Relaxed structures: YCu2In

Films of YCu2In with (110) faces were cut to different thicknesses. Each has the bulk's composition, and bare surfaces. The in-plane lattice was held at the bulk's, and all atoms relaxed.

YCu2In (Fm-3m), relaxed in r2SCAN:
{"group": "Fm-3m", "cell": {"a": 6.595}, "sites": [["Cu", "8c", 0.25, 0.25, 0.25], ["In", "4b", 0, 0, 0.5], ["Y", "4a", 0, 0, 0]]}

The (110) surface of YCu2In (Fm-3m), 4.6 Å film, relaxed in r2SCAN:
8
Lattice="4.6632 0 0 0 6.5947 0 0 0 15.3112" pbc="T T F"
Y 2.332 3.297 6.256
Cu 0 1.362 6.619
Cu 0 5.233 6.619
In 2.332 0 6.723
In 0 3.297 8.588
Cu 2.332 1.935 8.692
Cu 2.332 4.659 8.692
Y 0 0 9.055

The (110) surface of YCu2In (Fm-3m), 4.6 Å film, relaxed in PBEsol:
8
Lattice="4.6225 0 0 0 6.5372 0 0 0 15.3112" pbc="T T F"
Y 2.311 3.269 6.272
Cu 0 1.365 6.629
Cu 0 5.172 6.629
In 2.311 0 6.714
In 0 3.269 8.597
Cu 2.311 1.903 8.682
Cu 2.311 4.634 8.682
Y 0 0 9.039

The (110) surface of YCu2In (Fm-3m), 6.9 Å film, relaxed in r2SCAN:
12
Lattice="4.6632 0 0 0 6.5947 0 0 0 17.6224" pbc="T T F"
Y 2.332 3.297 6.387
Cu 0 1.469 6.474
Cu 0 5.125 6.474
In 2.332 0 6.571
Y 0 0 8.811
Cu 2.332 1.827 8.811
In 0 3.297 8.811
Cu 2.332 4.767 8.811
In 2.332 0 11.052
Cu 0 1.469 11.148
Cu 0 5.125 11.148
Y 2.332 3.297 11.235

The (110) surface of YCu2In (Fm-3m), 6.9 Å film, relaxed in PBEsol:
12
Lattice="4.6225 0 0 0 6.5372 0 0 0 17.6224" pbc="T T F"
Y 2.311 3.269 6.405
Cu 0 1.496 6.519
Cu 0 5.041 6.519
In 2.311 0 6.598
Y 0 0 8.811
Cu 2.311 1.806 8.811
In 0 3.269 8.811
Cu 2.311 4.732 8.811
In 2.311 0 11.025
Cu 0 1.496 11.103
Cu 0 5.041 11.103
Y 2.311 3.269 11.217

The (110) surface of YCu2In (Fm-3m), 9.2 Å film, relaxed in r2SCAN (doubtful: the cells may differ in a second way, such as a distortion that only some of them made, so their differences needn't come from the stated change):
16
Lattice="4.6632 0 0 0 6.5947 0 0 0 19.9337" pbc="T T F"
In 2.332 0 5.914
Y 2.332 3.297 6.251
Cu 0 1.278 6.722
Cu 0 5.317 6.722
Cu 2.332 1.367 8.291
Cu 2.332 5.228 8.291
In 0 3.297 8.52
Y 0 0 9.332
Y 2.332 3.297 10.601
In 2.332 0 11.413
Cu 0 1.931 11.642
Cu 0 4.664 11.642
Cu 2.332 2.02 13.211
Cu 2.332 4.575 13.211
Y 0 0 13.683
In 0 3.297 14.02

The (110) surface of YCu2In (Fm-3m), 9.2 Å film, relaxed in PBEsol:
16
Lattice="4.6225 0 0 0 6.5372 0 0 0 19.9337" pbc="T T F"
Y 2.311 3.269 6.271
In 2.311 0 6.404
Cu 0 1.418 6.62
Cu 0 5.119 6.62
Cu 2.311 1.694 8.562
Cu 2.311 4.843 8.562
In 0 3.269 8.736
Y 0 0 9.016
Y 2.311 3.269 10.918
In 2.311 0 11.198
Cu 0 1.575 11.372
Cu 0 4.962 11.372
Cu 2.311 1.85 13.313
Cu 2.311 4.687 13.313
In 0 3.269 13.53
Y 0 0 13.663
